Relaxed structures: Pd6Au2Zn3Cd

In Pd6Au2Zn3Cd, every Zn atom was replaced by Mg or Ag. Each began in the structure of Pd6Au2Zn3Cd, and the atoms and the lattice relaxed within its symmetry.

Pd6Au2Zn3Cd (I4mm), relaxed in r2SCAN (our DFT code):
{"group": "I4mm", "cell": {"a": 4.181, "c": 20.865}, "sites": [["Au", "2a", 0, 0, 0.2526], ["Au", "2a", 0, 0, 0.7526], ["Cd", "2a", 0, 0, 0.0791], ["Pd", "4b", 0, 0.5, 0.1614], ["Pd", "4b", 0, 0.5, 0.3448], ["Pd", "4b", 0, 0.5, 0.4935], ["Zn", "2a", 0, 0, 0.4176], ["Zn", "2a", 0, 0, 0.5812], ["Zn", "2a", 0, 0, 0.9174]]}

Pd6Au2Zn3Cd (I4mm), relaxed in PBEsol (our DFT code):
{"group": "I4mm", "cell": {"a": 4.136, "c": 20.842}, "sites": [["Au", "2a", 0, 0, 0.2526], ["Au", "2a", 0, 0, 0.7526], ["Cd", "2a", 0, 0, 0.0793], ["Pd", "4b", 0, 0.5, 0.1622], ["Pd", "4b", 0, 0.5, 0.344], ["Pd", "4b", 0, 0.5, 0.4937], ["Zn", "2a", 0, 0, 0.4175], ["Zn", "2a", 0, 0, 0.5811], ["Zn", "2a", 0, 0, 0.9173]]}

Pd6Au2Zn3Cd (I4mm), relaxed in r2SCAN+rVV10 (our DFT code):
{"group": "I4mm", "cell": {"a": 4.158, "c": 20.771}, "sites": [["Au", "2a", 0, 0, 0.2526], ["Au", "2a", 0, 0, 0.7526], ["Cd", "2a", 0, 0, 0.0791], ["Pd", "4b", 0, 0.5, 0.1615], ["Pd", "4b", 0, 0.5, 0.3447], ["Pd", "4b", 0, 0.5, 0.4936], ["Zn", "2a", 0, 0, 0.4177], ["Zn", "2a", 0, 0, 0.5811], ["Zn", "2a", 0, 0, 0.9174]]}

Pd6Au2Zn3Cd (I4mm), relaxed in TM (VASP):
{"group": "I4mm", "cell": {"a": 4.15, "c": 20.863}, "sites": [["Au", "2a", 0, 0, 0.2527], ["Au", "2a", 0, 0, 0.7527], ["Cd", "2a", 0, 0, 0.0792], ["Pd", "4b", 0, 0.5, 0.1624], ["Pd", "4b", 0, 0.5, 0.3439], ["Pd", "4b", 0, 0.5, 0.4935], ["Zn", "2a", 0, 0, 0.4172], ["Zn", "2a", 0, 0, 0.5814], ["Zn", "2a", 0, 0, 0.9172]]}

Pd6Au2Zn3Cd (I4mm), relaxed in HSE06 (our DFT code):
{"group": "I4mm", "cell": {"a": 4.215, "c": 20.752}, "sites": [["Au", "2a", 0, 0, 0.2525], ["Au", "2a", 0, 0, 0.7525], ["Cd", "2a", 0, 0, 0.0796], ["Pd", "4b", 0, 0.5, 0.1616], ["Pd", "4b", 0, 0.5, 0.3443], ["Pd", "4b", 0, 0.5, 0.4938], ["Zn", "2a", 0, 0, 0.4171], ["Zn", "2a", 0, 0, 0.582], ["Zn", "2a", 0, 0, 0.9169]]}

Pd6Au2Mg3Cd (I4mm), unstable to distortion according to a learned potential, relaxed in PBEsol (our DFT code):
{"group": "I4mm", "cell": {"a": 4.575, "c": 18.111}, "sites": [["Au", "2a", 0, 0, 0.2511], ["Au", "2a", 0, 0, 0.7507], ["Cd", "2a", 0, 0, 0.0838], ["Mg", "2a", 0, 0, 0.4137], ["Mg", "2a", 0, 0, 0.5862], ["Mg", "2a", 0, 0, 0.914], ["Pd", "4b", 0, 0.5, 0.1659], ["Pd", "4b", 0, 0.5, 0.336], ["Pd", "4b", 0, 0.5, 0.4983]]}

Pd6Au2Mg3Cd (I4mm), unstable to distortion according to a learned potential, relaxed in r2SCAN+rVV10 (our DFT code):
{"group": "I4mm", "cell": {"a": 4.573, "c": 18.221}, "sites": [["Au", "2a", 0, 0, 0.2513], ["Au", "2a", 0, 0, 0.7508], ["Cd", "2a", 0, 0, 0.0835], ["Mg", "2a", 0, 0, 0.414], ["Mg", "2a", 0, 0, 0.5858], ["Mg", "2a", 0, 0, 0.9142], ["Pd", "4b", 0, 0.5, 0.1651], ["Pd", "4b", 0, 0.5, 0.337], ["Pd", "4b", 0, 0.5, 0.4981]]}

Pd6Au2Mg3Cd (I4mm), unstable to distortion according to a learned potential, relaxed in HSE06 (our DFT code):
{"group": "I4mm", "cell": {"a": 4.603, "c": 18.375}, "sites": [["Au", "2a", 0, 0, 0.2512], ["Au", "2a", 0, 0, 0.751], ["Cd", "2a", 0, 0, 0.0837], ["Mg", "2a", 0, 0, 0.4133], ["Mg", "2a", 0, 0, 0.5867], ["Mg", "2a", 0, 0, 0.9137], ["Pd", "4b", 0, 0.5, 0.1649], ["Pd", "4b", 0, 0.5, 0.3374], ["Pd", "4b", 0, 0.5, 0.4979]]}

Pd6Au2CdAg3 (I4mm), relaxed in PBEsol (our DFT code):
{"group": "I4mm", "cell": {"a": 4.017, "c": 23.384}, "sites": [["Ag", "2a", 0, 0, 0.4167], ["Ag", "2a", 0, 0, 0.5831], ["Ag", "2a", 0, 0, 0.9168], ["Au", "2a", 0, 0, 0.2502], ["Au", "2a", 0, 0, 0.7502], ["Cd", "2a", 0, 0, 0.083], ["Pd", "4b", 0, 0.5, 0.1664], ["Pd", "4b", 0, 0.5, 0.3337], ["Pd", "4b", 0, 0.5, 0.4999]]}

Pd6Au2CdAg3 (I4mm), relaxed in r2SCAN+rVV10 (our DFT code):
{"group": "I4mm", "cell": {"a": 4.057, "c": 23.232}, "sites": [["Ag", "2a", 0, 0, 0.4168], ["Ag", "2a", 0, 0, 0.5831], ["Ag", "2a", 0, 0, 0.9169], ["Au", "2a", 0, 0, 0.2501], ["Au", "2a", 0, 0, 0.7501], ["Cd", "2a", 0, 0, 0.083], ["Pd", "4b", 0, 0.5, 0.0001], ["Pd", "4b", 0, 0.5, 0.1661], ["Pd", "4b", 0, 0.5, 0.3338]]}

Pd6Au2CdAg3 (I4mm), relaxed in TM (VASP):
{"group": "I4mm", "cell": {"a": 4.032, "c": 23.453}, "sites": [["Ag", "2a", 0, 0, 0.4166], ["Ag", "2a", 0, 0, 0.5831], ["Ag", "2a", 0, 0, 0.9167], ["Au", "2a", 0, 0, 0.2502], ["Au", "2a", 0, 0, 0.7502], ["Cd", "2a", 0, 0, 0.0831], ["Pd", "4b", 0, 0.5, 0.1665], ["Pd", "4b", 0, 0.5, 0.3337], ["Pd", "4b", 0, 0.5, 0.4998]]}

Pd6Au2Mg3Cd (I4mm), held on the lattice of Pd6Au2Zn3Cd, relaxed in r2SCAN (our DFT code):
{"group": "I4mm", "cell": {"a": 4.18, "c": 20.865}, "sites": [["Au", "2a", 0, 0, 0.2515], ["Au", "2a", 0, 0, 0.7517], ["Cd", "2a", 0, 0, 0.0814], ["Mg", "2a", 0, 0, 0.4167], ["Mg", "2a", 0, 0, 0.5823], ["Mg", "2a", 0, 0, 0.9164], ["Pd", "4b", 0, 0.5, 0.1637], ["Pd", "4b", 0, 0.5, 0.3402], ["Pd", "4b", 0, 0.5, 0.4961]]}

Pd6Au2Mg3Cd (I4mm), held on the lattice of Pd6Au2Zn3Cd, relaxed in PBEsol (our DFT code):
{"group": "I4mm", "cell": {"a": 4.136, "c": 20.842}, "sites": [["Au", "2a", 0, 0, 0.2514], ["Au", "2a", 0, 0, 0.7516], ["Cd", "2a", 0, 0, 0.0817], ["Mg", "2a", 0, 0, 0.4166], ["Mg", "2a", 0, 0, 0.5824], ["Mg", "2a", 0, 0, 0.9164], ["Pd", "4b", 0, 0.5, 0.1643], ["Pd", "4b", 0, 0.5, 0.3393], ["Pd", "4b", 0, 0.5, 0.4964]]}

Pd6Au2Mg3Cd (I4mm), held on the lattice of Pd6Au2Zn3Cd, relaxed in r2SCAN+rVV10 (our DFT code):
{"group": "I4mm", "cell": {"a": 4.159, "c": 20.771}, "sites": [["Au", "2a", 0, 0, 0.2515], ["Au", "2a", 0, 0, 0.7517], ["Cd", "2a", 0, 0, 0.0814], ["Mg", "2a", 0, 0, 0.4167], ["Mg", "2a", 0, 0, 0.5823], ["Mg", "2a", 0, 0, 0.9165], ["Pd", "4b", 0, 0.5, 0.1637], ["Pd", "4b", 0, 0.5, 0.3401], ["Pd", "4b", 0, 0.5, 0.4962]]}

Pd6Au2Mg3Cd (I4mm), held on the lattice of Pd6Au2Zn3Cd, relaxed in HSE06 (our DFT code):
{"group": "I4mm", "cell": {"a": 4.215, "c": 20.76}, "sites": [["Au", "2a", 0, 0, 0.2515], ["Au", "2a", 0, 0, 0.7518], ["Cd", "2a", 0, 0, 0.0815], ["Mg", "2a", 0, 0, 0.4161], ["Mg", "2a", 0, 0, 0.5832], ["Mg", "2a", 0, 0, 0.916], ["Pd", "4b", 0, 0.5, 0.1637], ["Pd", "4b", 0, 0.5, 0.3404], ["Pd", "4b", 0, 0.5, 0.4959]]}
